TaMoCoPt (Pmmm)

TaMoCoPt was derived from TaMoRhPt (Pmmm) by replacing Rh by Co.

Method
Our DFT code relaxed the cell in r2SCAN, with our DFT code's soft PAW datasets, plane waves to 500 eV, Gaussian smearing of 0.1 eV. A copy was also relaxed with the hybrid HSE06 (our DFT code) and PBEsol (our DFT code).

Computing times, on virtual CPUs of a shared AMD EPYC server
Method | k-points | One run
r2SCAN (our DFT code) | 9×9×9 | 33 s on 1 CPU
PBEsol (our DFT code) | 9×9×9 | 23 s on 1 CPU
r2SCAN+rVV10 (VASP) | 9×9×9 | not given
SCAN+rVV10 (VASP) | 9×9×9 | not given
MN12-SX (VASP) | 8×8×8 | not given
HSE06 (our DFT code) | 7×7×7 | 37 s on 2 CPUs
RPA@r2SCAN (VASP) | n/a | not given
One run is the wall time to compute the 4-atom cell from scratch, at fixed geometry with those k-points, plus any analysis of its bands, orbitals and charges, which differs between methods. MN12-SX (VASP) takes its exact exchange from every second k-point along each axis. The RPA's time for a cell covers about twenty starts of its program, on the primitive cell and several k-meshes, which count as one run.

The properties listed below are for a state with no moment on Co. HSE06 tends to make a metal's bands too wide and its moments too large, so a GGA is often nearer to measurement. The density of states is a broadened average over interpolated bands, and can be 20% or more from the value at the Fermi level itself.

Structure
data_TaMoCoPt
_symmetry_space_group_name_H-M 'Pmmm'
_symmetry_Int_Tables_number 47
_cell_length_a 3.817
_cell_length_b 3.854
_cell_length_c 3.939
_cell_angle_alpha 90
_cell_angle_beta 90
_cell_angle_gamma 90
loop_
_atom_site_label
_atom_site_fract_x
_atom_site_fract_y
_atom_site_fract_z
Mo1 0.5 0.5 0
Co1 0 0.5 0.5
Ta1 0 0 0
Pt1 0.5 0 0.5

Properties
Property | Method and value
Formation energy (eV/atom) | r2SCAN gives −0.260, HSE06 gives −0.182, PBEsol gives −0.322
Volume per atom (Å³) | r2SCAN gives 14.49, HSE06 gives 14.37, PBEsol gives 14.27
Bulk modulus (GPa) | HSE06 gives 274, PBEsol gives 274
Density of states at E_F (states/eV per atom) | r2SCAN gives 0.50, HSE06 gives 0.36, PBEsol gives 0.62
Shear modulus (GPa) | PBEsol gives 136
Debye temperature from elasticity (K) | PBEsol gives 406

It has no band gap in r2SCAN, and the states at the Fermi level are mainly Mo d and Co d. It has none in MN12-SX or HSE06 either.

Stability
At 0 K, r2SCAN finds no imaginary vibration at the zone centre. The RPA's numerical error is about 5 meV per atom in a crystal with a clear gap and 15 in one without, or at times three times that, so it doesn't resolve smaller differences. Its formation energies count from magnetic elements whose own energies can be 0.1 to 0.2 eV per atom off. In RPA@r2SCAN (VASP), at the r2SCAN geometry, this crystal's formation energy from the elements is −0.296 eV/atom.